Relaxed structures: Sc2Cu6Ge

A uniaxial stress strained Sc2Cu6Ge along [100]. Positive strain is tensile. Indices refer to the conventional cell of the ordered crystal (C2/m). The atoms and the rest of the lattice relaxed, so that the only stress is the imposed one.

Sc2Cu6Ge (C2/m), -1.5% uniaxial strain along [100], relaxed in r2SCAN (VASP):
{"group": "C2/m", "cell": {"a": 8.407, "b": 5.275, "c": 5.863, "beta": 99.13}, "sites": [["Cu", "4i", 0.1429, 0, 0.6905], ["Cu", "8j", 0.1133, 0.2689, 0.3595], ["Ge", "2a", 0, 0, 0], ["Sc", "4i", 0.1591, 0.5, 0.8545]]}

Sc2Cu6Ge (C2/m), -1.5% uniaxial strain along [100], relaxed in PBEsol (GPAW):
{"group": "C2/m", "cell": {"a": 8.38, "b": 5.231, "c": 5.857, "beta": 99.09}, "sites": [["Cu", "4i", 0.1458, 0, 0.694], ["Cu", "8j", 0.1121, 0.2667, 0.3591], ["Ge", "2a", 0, 0, 0], ["Sc", "4i", 0.1589, 0.5, 0.8565]]}

Sc2Cu6Ge (C2/m), +1.5% uniaxial strain along [100], relaxed in r2SCAN (VASP):
{"group": "C2/m", "cell": {"a": 8.663, "b": 5.239, "c": 5.795, "beta": 99.11}, "sites": [["Cu", "4i", 0.1446, 0, 0.6916], ["Cu", "8j", 0.1132, 0.2692, 0.3568], ["Ge", "2a", 0, 0, 0], ["Sc", "4i", 0.1597, 0.5, 0.854]]}

Sc2Cu6Ge (C2/m), +1.5% uniaxial strain along [100], relaxed in PBEsol (GPAW):
{"group": "C2/m", "cell": {"a": 8.635, "b": 5.198, "c": 5.785, "beta": 99.05}, "sites": [["Cu", "4i", 0.147, 0, 0.6944], ["Cu", "8j", 0.1122, 0.2675, 0.3562], ["Ge", "2a", 0, 0, 0], ["Sc", "4i", 0.1596, 0.5, 0.8565]]}

Sc2Cu6Ge (C2/m), +3% uniaxial strain along [100], relaxed in r2SCAN (VASP):
{"group": "C2/m", "cell": {"a": 8.804, "b": 5.262, "c": 5.604, "beta": 93.67}, "sites": [["Cu", "4i", 0.1656, 0, 0.6791], ["Cu", "8j", 0.0964, 0.2701, 0.3452], ["Ge", "2a", 0, 0, 0], ["Sc", "4i", 0.1666, 0.5, 0.847]]}

Sc2Cu6Ge (C2/m), +3% uniaxial strain along [100], relaxed in PBEsol (GPAW):
{"group": "C2/m", "cell": {"a": 8.774, "b": 5.223, "c": 5.598, "beta": 93.8}, "sites": [["Cu", "4i", 0.1662, 0, 0.6819], ["Cu", "8j", 0.0961, 0.2685, 0.3449], ["Ge", "2a", 0, 0, 0], ["Sc", "4i", 0.1662, 0.5, 0.8499]]}

Sc2Cu6Ge (C2/m), +3% uniaxial strain along [100], other dimensions held, relaxed in r2SCAN (VASP):
{"group": "C2/m", "cell": {"a": 8.791, "b": 5.253, "c": 5.839, "beta": 99.45}, "sites": [["Cu", "4i", 0.1426, 0, 0.6912], ["Cu", "8j", 0.115, 0.2691, 0.3563], ["Ge", "2a", 0, 0, 0], ["Sc", "4i", 0.1592, 0.5, 0.8535]]}

Sc2Cu6Ge (C2/m), +3% uniaxial strain along [100], other dimensions held, relaxed in PBEsol (GPAW):
{"group": "C2/m", "cell": {"a": 8.763, "b": 5.214, "c": 5.826, "beta": 99.41}, "sites": [["Cu", "4i", 0.1452, 0, 0.6943], ["Cu", "8j", 0.1139, 0.2673, 0.3556], ["Ge", "2a", 0, 0, 0], ["Sc", "4i", 0.1591, 0.5, 0.8562]]}
